Relaxed structures: V2GeO6

In V2GeO6, the spins of the V atoms were started parallel, alternating in sign from one plane of V to the next, or absent. Indices refer to the conventional cell of the ordered crystal (C2/m). The atoms, the lattice and the sizes of the moments relaxed in each state.

V2GeO6 (C2/m), spins ferromagnetic, relaxed in r2SCAN (VASP):
{"group": "C2/m", "cell": {"a": 13.864, "b": 2.861, "c": 4.643, "beta": 93.44}, "sites": [["Ge", "2a", 0, 0, 0], ["O", "4i", 0.0641, 0.5, 0.8249], ["O", "4i", 0.0946, 0, 0.3099], ["O", "4i", 0.229, 0, 0.7049], ["V", "4i", 0.156, 0.5, 0.5347]]}

V2GeO6 (C2/m), spins ferromagnetic, relaxed in PBEsol (Quantum ESPRESSO):
{"group": "C2/m", "cell": {"a": 13.784, "b": 2.852, "c": 4.637, "beta": 93.47}, "sites": [["Ge", "2a", 0, 0, 0], ["O", "4i", 0.0647, 0.5, 0.8235], ["O", "4i", 0.0957, 0, 0.3136], ["O", "4i", 0.2306, 0, 0.7079], ["V", "4i", 0.1575, 0.5, 0.5324]]}

V2GeO6 (C2/m), spins alternating (010) planes, relaxed in r2SCAN (VASP):
{"group": "C2/m", "cell": {"a": 13.851, "b": 2.86, "c": 4.634, "beta": 93.47}, "sites": [["Ge", "2a", 0, 0, 0], ["O", "4i", 0.0641, 0.5, 0.8246], ["O", "4i", 0.0948, 0, 0.3112], ["O", "4i", 0.2292, 0, 0.7082], ["V", "4i", 0.1565, 0.5, 0.535]]}

V2GeO6 (C2/m), spins alternating (010) planes, relaxed in PBEsol (Quantum ESPRESSO):
{"group": "C2/m", "cell": {"a": 13.791, "b": 2.846, "c": 4.647, "beta": 94.0}, "sites": [["Ge", "2a", 0, 0, 0], ["O", "4i", 0.0646, 0.5, 0.8245], ["O", "4i", 0.0958, 0, 0.3142], ["O", "4i", 0.2309, 0, 0.7093], ["V", "4i", 0.1571, 0.5, 0.538]]}

V2GeO6 (C2/m), no spin, relaxed in r2SCAN (VASP):
{"group": "C2/m", "cell": {"a": 13.854, "b": 2.831, "c": 4.598, "beta": 91.7}, "sites": [["Ge", "2a", 0, 0, 0], ["O", "4i", 0.0635, 0.5, 0.1959], ["O", "4i", 0.0965, 0, 0.7115], ["O", "4i", 0.2274, 0, 0.2861], ["V", "4i", 0.1592, 0.5, 0.5127]]}

V2GeO6 (C2/m), no spin, relaxed in PBEsol (Quantum ESPRESSO):
{"group": "C2/m", "cell": {"a": 13.847, "b": 2.824, "c": 4.601, "beta": 91.64}, "sites": [["Ge", "2a", 0, 0, 0], ["O", "4i", 0.0637, 0.5, 0.1966], ["O", "4i", 0.0974, 0, 0.7087], ["O", "4i", 0.2259, 0, 0.2863], ["V", "4i", 0.1601, 0.5, 0.5117]]}
